Relaxed structures: MgLaPdAg

In MgLaPdAg, every La atom was replaced by Sr, Y or Lu. Each began in the structure of MgLaPdAg, and the atoms and the lattice relaxed within its symmetry.

MgLaPdAg (R3m), relaxed in LDA (GPAW):
{"group": "R3m", "cell": {"a": 4.573, "c": 14.221}, "sites": [["Ag", "3a", 0, 0, 0.213], ["La", "3a", 0, 0, 0.9998], ["Mg", "3a", 0, 0, 0.491], ["Pd", "3a", 0, 0, 0.7888]]}

MgLaPdAg (R3m), relaxed in r2SCAN+D3(BJ) (our DFT code):
{"group": "R3m", "cell": {"a": 4.648, "c": 14.395}, "sites": [["Ag", "3a", 0, 0, 0.7862], ["La", "3a", 0, 0, 0], ["Mg", "3a", 0, 0, 0.5103], ["Pd", "3a", 0, 0, 0.2109]]}

MgSrPdAg (R3m), relaxed in LDA (GPAW):
{"group": "R3m", "cell": {"a": 4.53, "c": 15.439}, "sites": [["Ag", "3a", 0, 0, 0.2023], ["Mg", "3a", 0, 0, 0.4907], ["Pd", "3a", 0, 0, 0.8002], ["Sr", "3a", 0, 0, 0.9994]]}

MgSrPdAg (R3m), relaxed in r2SCAN+D3(BJ) (our DFT code):
{"group": "R3m", "cell": {"a": 4.59, "c": 15.741}, "sites": [["Ag", "3a", 0, 0, 0.7969], ["Mg", "3a", 0, 0, 0.51], ["Pd", "3a", 0, 0, 0.2001], ["Sr", "3a", 0, 0, 0.0003]]}

MgLuPdAg (F-43m), relaxed in PBEsol (our DFT code):
{"group": "F-43m", "cell": {"a": 6.688}, "sites": [["Ag", "4a", 0, 0, 0], ["Lu", "4d", 0.25, 0.25, 0.75], ["Mg", "4c", 0.25, 0.25, 0.25], ["Pd", "4b", 0, 0, 0.5]]}

MgLuPdAg (F-43m), relaxed in LDA (GPAW):
{"group": "F-43m", "cell": {"a": 6.604}, "sites": [["Ag", "4c", 0.25, 0.25, 0.25], ["Lu", "4b", 0, 0, 0.5], ["Mg", "4a", 0, 0, 0], ["Pd", "4d", 0.25, 0.25, 0.75]]}

MgLuPdAg (started in F-43m), relaxed in r2SCAN+D3(BJ) (our DFT code):
{"group": "R3m", "cell": {"a": 4.73, "c": 11.588}, "sites": [["Ag", "3a", 0, 0, 0.7519], ["Lu", "3a", 0, 0, 0.0019], ["Mg", "3a", 0, 0, 0.5019], ["Pd", "3a", 0, 0, 0.2518]]}

MgYPdAg (R3m), held on the lattice of MgLaPdAg, relaxed in r2SCAN (our DFT code):
{"group": "R3m", "cell": {"a": 4.677, "c": 14.561}, "sites": [["Ag", "3a", 0, 0, 0.2137], ["Mg", "3a", 0, 0, 0.488], ["Pd", "3a", 0, 0, 0.7909], ["Y", "3a", 0, 0, 0]]}

MgYPdAg (R3m), held on the lattice of MgLaPdAg, relaxed in PBEsol (our DFT code):
{"group": "R3m", "cell": {"a": 4.64, "c": 14.268}, "sites": [["Ag", "3a", 0, 0, 0.7852], ["Mg", "3a", 0, 0, 0.5108], ["Pd", "3a", 0, 0, 0.2113], ["Y", "3a", 0, 0, 0.0001]]}

MgYPdAg (R3m), held on the lattice of MgLaPdAg, relaxed in LDA (GPAW):
{"group": "R3m", "cell": {"a": 4.573, "c": 14.221}, "sites": [["Ag", "3a", 0, 0, 0.214], ["Mg", "3a", 0, 0, 0.4893], ["Pd", "3a", 0, 0, 0.7893], ["Y", "3a", 0, 0, 0.9999]]}

MgYPdAg (R3m), held on the lattice of MgLaPdAg, relaxed in r2SCAN+D3(BJ) (our DFT code):
{"group": "R3m", "cell": {"a": 4.648, "c": 14.395}, "sites": [["Ag", "3a", 0, 0, 0.7849], ["Mg", "3a", 0, 0, 0.5116], ["Pd", "3a", 0, 0, 0.2111], ["Y", "3a", 0, 0, 0.9998]]}
